Relaxed structures: Si7C4Ge3

One point defect at a time was put into Si7C4Ge3: Si vacancy (site 2 of 7); Si vacancy (site 5 of 7). The perfect cell has 28 atoms. Its lattice was held, and the atoms relaxed.

Si7C4Ge3 (P1), relaxed in r2SCAN:
28
Lattice="-0.9605 -3.3757 4.7286 0.9605 -3.3757 -4.7286 11.4622 1.6878 4.7642" pbc="T T T"
Si 2.817 -3.376 -3.381
Ge 2.14 -1.688 -1.989
Ge 5.74 -1.688 -1.302
C 8.978 -1.688 -0.611
Si 3.69 -5.064 -0.263
Si 3.69 -1.688 -0.263
Ge 12.296 -1.688 0.069
Si 7.312 -1.688 0.396
C 3.643 -3.376 0.709
Si 10.102 -1.687 0.96
Si 1.856 -3.376 1.348
C 6.998 -3.375 1.436
C 6.998 0 1.436
Si 5.124 -3.376 1.948
Si 5.124 0 1.948
C 9.856 -3.375 2.006
C 9.856 0 2.006
Ge 1.179 -1.688 2.739
Si 8.185 -3.375 2.992
Si 8.185 0 2.992
Si 11.302 -3.376 3.226
Si 11.302 0 3.226
Ge 4.78 -1.688 3.426
C 8.017 -1.688 4.118
Ge 11.335 -1.688 4.797
Si 6.351 -1.688 5.124
C 2.682 -3.376 5.437
Si 9.142 -1.687 5.689

Si7C4Ge3 (P1), relaxed in r2SCAN+SOC:
28
Lattice="-0.9604 -3.3763 4.7286 0.9604 -3.3763 -4.7286 11.4607 1.6881 4.7641" pbc="T T T"
Si 2.816 -3.376 -3.381
Ge 2.14 -1.688 -1.99
Ge 5.739 -1.689 -1.302
C 8.977 -1.688 -0.611
Si 3.689 -5.064 -0.263
Si 3.689 -1.688 -0.263
Ge 12.294 -1.688 0.068
Si 7.31 -1.688 0.396
C 3.642 -3.376 0.708
Si 10.101 -1.688 0.96
Si 1.856 -3.376 1.348
C 6.996 -3.376 1.436
C 6.996 0 1.436
Si 5.123 -3.377 1.948
Si 5.123 0 1.948
C 9.855 -3.376 2.006
C 9.855 0 2.006
Ge 1.179 -1.688 2.739
Si 8.184 -3.376 2.992
Si 8.184 0 2.992
Si 11.301 -3.377 3.226
Si 11.301 0 3.226
Ge 4.779 -1.689 3.426
C 8.016 -1.688 4.118
Ge 11.334 -1.688 4.796
Si 6.35 -1.688 5.124
C 2.682 -3.376 5.437
Si 9.141 -1.688 5.689

A neutral Si vacancy (site 2 of 7) in Si7C4Ge3 (P1), 28-atom cell, relaxed in r2SCAN (doubtful: the result may have an error that comes from the set-up or the analysis):
27
Lattice="-0.9605 -3.3757 4.7286 0.9605 -3.3757 -4.7286 11.4622 1.6878 4.7642" pbc="T T T"
Ge 0.985 -3.369 -4.536
Ge 2.153 -2.043 -2.121
Ge 5.663 -1.76 -1.277
C 8.957 -1.693 -0.616
Si 3.58 -5.087 -0.209
Si 3.578 -1.671 -0.215
Si 7.31 -1.694 0.382
C 3.608 -3.376 0.768
Si 10.13 -1.688 0.93
Si 1.83 -3.377 1.443
C 7.045 -0.001 1.429
C 6.973 -3.373 1.456
Si 5.178 -0.001 1.816
Si 5.095 -3.375 1.962
C 9.84 -3.371 2.018
C 9.868 -0.001 2.017
Ge 1.181 -1.356 2.632
Si 8.178 -3.372 3.001
Si 8.208 -0.001 2.991
Si 11.309 -3.412 3.231
Si 11.336 0.045 3.225
Ge 4.701 -1.616 3.452
C 8.01 -1.68 4.125
Ge 11.322 -1.679 4.823
Si 6.345 -1.681 5.112
C 2.867 -3.38 5.326
Si 9.135 -1.684 5.708

A neutral Si vacancy (site 2 of 7) in Si7C4Ge3 (P1), 28-atom cell, relaxed in PBEsol (doubtful: the result may have an error that comes from the set-up or the analysis):
27
Lattice="-0.9645 -3.2851 4.7339 0.9645 -3.2851 -4.7339 11.5839 1.6426 4.7845" pbc="T T T"
Ge 0.998 -3.294 -4.459
Ge 2.177 -1.992 -2.089
Ge 5.708 -1.728 -1.24
C 9.041 -1.65 -0.616
Si 3.604 -4.944 -0.191
Si 3.599 -1.625 -0.195
Si 7.399 -1.65 0.393
C 3.664 -3.283 0.797
Si 10.216 -1.645 0.933
Si 1.87 -3.288 1.435
C 7.144 0.002 1.436
C 7.061 -3.283 1.47
Si 5.275 0.006 1.796
Si 5.177 -3.286 1.958
C 9.915 -3.283 2.014
C 9.949 -0.001 2.009
Ge 1.19 -1.321 2.67
Si 8.258 -3.285 3.012
Si 8.295 0.002 3.001
Si 11.405 -3.394 3.195
Si 11.442 0.108 3.177
Ge 4.745 -1.55 3.487
C 8.089 -1.633 4.119
Ge 11.441 -1.633 4.834
Si 6.427 -1.632 5.126
C 2.905 -3.285 5.379
Si 9.215 -1.639 5.696

A neutral Si vacancy (site 2 of 7) in Si7C4Ge3 (P1), 28-atom cell, relaxed in r2SCAN+SOC (doubtful: the result may have an error that comes from the set-up or the analysis):
27
Lattice="-0.9604 -3.3763 4.7286 0.9604 -3.3763 -4.7286 11.4607 1.6881 4.7641" pbc="T T T"
Ge 0.985 -3.37 -4.536
Ge 2.153 -2.045 -2.123
Ge 5.662 -1.76 -1.277
C 8.956 -1.694 -0.616
Si 3.579 -5.088 -0.209
Si 3.578 -1.672 -0.216
Si 7.309 -1.694 0.382
C 3.608 -3.377 0.767
Si 10.129 -1.688 0.93
Si 1.83 -3.378 1.443
C 7.044 -0.001 1.429
C 6.972 -3.374 1.456
Si 5.177 -0.001 1.816
Si 5.094 -3.376 1.962
C 9.839 -3.372 2.018
C 9.867 0 2.017
Ge 1.18 -1.358 2.633
Si 8.177 -3.372 3.001
Si 8.207 -0.001 2.991
Si 11.307 -3.412 3.232
Si 11.336 0.045 3.224
Ge 4.7 -1.616 3.452
C 8.009 -1.68 4.125
Ge 11.321 -1.679 4.823
Si 6.344 -1.681 5.112
C 2.866 -3.381 5.325
Si 9.134 -1.684 5.708

A neutral Si vacancy (site 5 of 7) in Si7C4Ge3 (P1), 28-atom cell, relaxed in r2SCAN (doubtful: the result may have an error that comes from the set-up or the analysis):
27
Lattice="-0.9605 -3.3757 4.7286 0.9605 -3.3757 -4.7286 11.4622 1.6878 4.7642" pbc="T T T"
Si 2.802 -3.378 -3.508
Ge 2.339 -1.688 -1.98
C 8.783 -1.686 -0.691
Si 4.118 -1.687 -0.226
Ge 12.194 -1.685 -0.004
Ge 6.823 -1.687 0.33
C 3.67 -3.409 0.644
Si 9.922 -1.684 0.877
Si 1.865 -3.371 1.235
C 6.857 -3.491 1.431
C 9.757 -3.379 1.936
Si 5.028 -3.761 1.963
Si 5.028 0.382 1.962
Ge 1.125 -1.686 2.637
Si 8.066 -3.398 2.926
Si 8.082 0.022 2.93
Si 11.236 -3.373 3.125
Si 11.332 -0.002 3.118
Ge 4.741 -1.689 3.284
C 7.931 -1.69 4.045
Si 2.705 -1.689 4.351
Ge 11.297 -1.689 4.73
Si 6.265 -1.689 5.06
C 2.701 -3.342 5.372
Si 9.064 -1.691 5.605
C 5.905 -3.261 6.164
C 8.826 -3.372 6.679

A neutral Si vacancy (site 5 of 7) in Si7C4Ge3 (P1), 28-atom cell, relaxed in PBEsol (doubtful: the result may have an error that comes from the set-up or the analysis):
27
Lattice="-0.9645 -3.2851 4.7339 0.9645 -3.2851 -4.7339 11.5839 1.6426 4.7845" pbc="T T T"
Ge 2.374 -1.647 -1.92
C 8.848 -1.644 -0.683
Si 4.255 -1.642 -0.261
Ge 12.28 -1.666 0.06
Ge 6.899 -1.642 0.327
C 3.749 -3.302 0.659
Si 9.966 -1.64 0.882
Si 1.925 -3.264 1.186
Si 1.906 -0.019 1.157
C 6.937 -3.379 1.454
Si 5.102 -3.671 1.982
C 9.822 -3.289 1.955
Si 5.102 0.381 1.978
Ge 1.136 -1.635 2.7
Si 8.144 0.016 2.948
Si 8.133 -3.302 2.952
Si 11.439 -0.002 3.022
Si 11.326 -3.285 3.114
Ge 4.814 -1.643 3.31
C 7.995 -1.642 4.058
Si 2.777 -1.643 4.375
Ge 11.384 -1.618 4.792
Si 6.336 -1.643 5.094
C 2.78 -3.267 5.392
Si 9.111 -1.645 5.621
C 5.974 -3.191 6.189
C 8.866 -3.283 6.689

A neutral Si vacancy (site 5 of 7) in Si7C4Ge3 (P1), 28-atom cell, relaxed in r2SCAN+SOC (doubtful: the result may have an error that comes from the set-up or the analysis):
27
Lattice="-0.9604 -3.3763 4.7286 0.9604 -3.3763 -4.7286 11.4607 1.6881 4.7641" pbc="T T T"
Si 2.801 -3.377 -3.51
Ge 2.34 -1.689 -1.98
C 8.781 -1.686 -0.691
Si 4.119 -1.688 -0.224
Ge 12.192 -1.687 -0.007
Ge 6.822 -1.687 0.331
C 3.669 -3.41 0.644
Si 9.921 -1.685 0.876
Si 1.864 -3.371 1.235
C 6.855 -3.492 1.431
C 9.756 -3.38 1.936
Si 5.026 -3.762 1.964
Si 5.027 0.381 1.962
Ge 1.125 -1.685 2.636
Si 8.065 -3.399 2.926
Si 8.081 0.022 2.93
Si 11.234 -3.372 3.126
Si 11.332 -0.004 3.117
Ge 4.74 -1.69 3.284
C 7.93 -1.69 4.046
Si 2.704 -1.689 4.351
Ge 11.296 -1.689 4.731
Si 6.264 -1.689 5.06
C 2.7 -3.343 5.372
Si 9.063 -1.692 5.605
C 5.904 -3.262 6.164
C 8.825 -3.373 6.679
